Relaxed structures: HfVS4

A uniaxial stress strained a sheet of HfVS4 in its plane, at right angles to a shortest lattice vector. Positive strain is tensile. The atoms and the rest of the lattice relaxed, so that the only stress is the imposed one.

A sheet of HfVS4, spin-polarized, relaxed in PBE (VASP):
6
Lattice="6.0012 0 0 0 3.4546 0 0 0 15.9677" pbc="T T F"
S 1.916 0 6.507
S 5.098 1.727 6.571
V 0 0 7.984
Hf 3.001 1.727 7.984
S 0.904 1.727 9.397
S 4.085 0 9.461

A sheet of HfVS4, -1.6% uniaxial strain in its plane, at right angles to a shortest lattice vector, spin-polarized, relaxed in PBE (VASP):
6
Lattice="5.9051 0 0 0 3.465 0 0 0 15.9677" pbc="T T F"
S 1.894 0 6.497
S 5.024 1.732 6.56
V 0 0 7.984
Hf 2.953 1.732 7.984
S 0.881 1.732 9.407
S 4.011 0 9.471

A sheet of HfVS4, -0.8% uniaxial strain in its plane, at right angles to a shortest lattice vector, spin-polarized, relaxed in PBE (VASP):
6
Lattice="5.9531 0 0 0 3.4596 0 0 0 15.9677" pbc="T T F"
S 1.905 0 6.502
S 5.061 1.73 6.566
V 0 0 7.984
Hf 2.977 1.73 7.984
S 0.892 1.73 9.402
S 4.048 0 9.466

A sheet of HfVS4, +0.8% uniaxial strain in its plane, at right angles to a shortest lattice vector, spin-polarized, relaxed in PBE (VASP):
6
Lattice="6.0492 0 0 0 3.45 0 0 0 15.9677" pbc="T T F"
S 1.928 0 6.512
S 5.135 1.725 6.576
V 0 0 7.984
Hf 3.025 1.725 7.984
S 0.914 1.725 9.391
S 4.121 0 9.455

A sheet of HfVS4, +1.6% uniaxial strain in its plane, at right angles to a shortest lattice vector, spin-polarized, relaxed in PBE (VASP):
6
Lattice="6.0972 0 0 0 3.4457 0 0 0 15.9677" pbc="T T F"
S 1.94 0 6.517
S 5.172 1.723 6.582
V 0 0 7.984
Hf 3.049 1.723 7.984
S 0.925 1.723 9.386
S 4.157 0 9.45

A sheet of HfVS4, +1.6% uniaxial strain in its plane, at right angles to a shortest lattice vector, other dimensions held, spin-polarized, relaxed in PBE (VASP):
6
Lattice="6.0972 0 0 0 3.4548 0 0 0 15.9677" pbc="T T F"
S 1.941 0 6.519
S 5.173 1.727 6.584
V 0 0 7.984
Hf 3.049 1.727 7.984
S 4.156 0 9.448
S 0.924 1.727 9.384
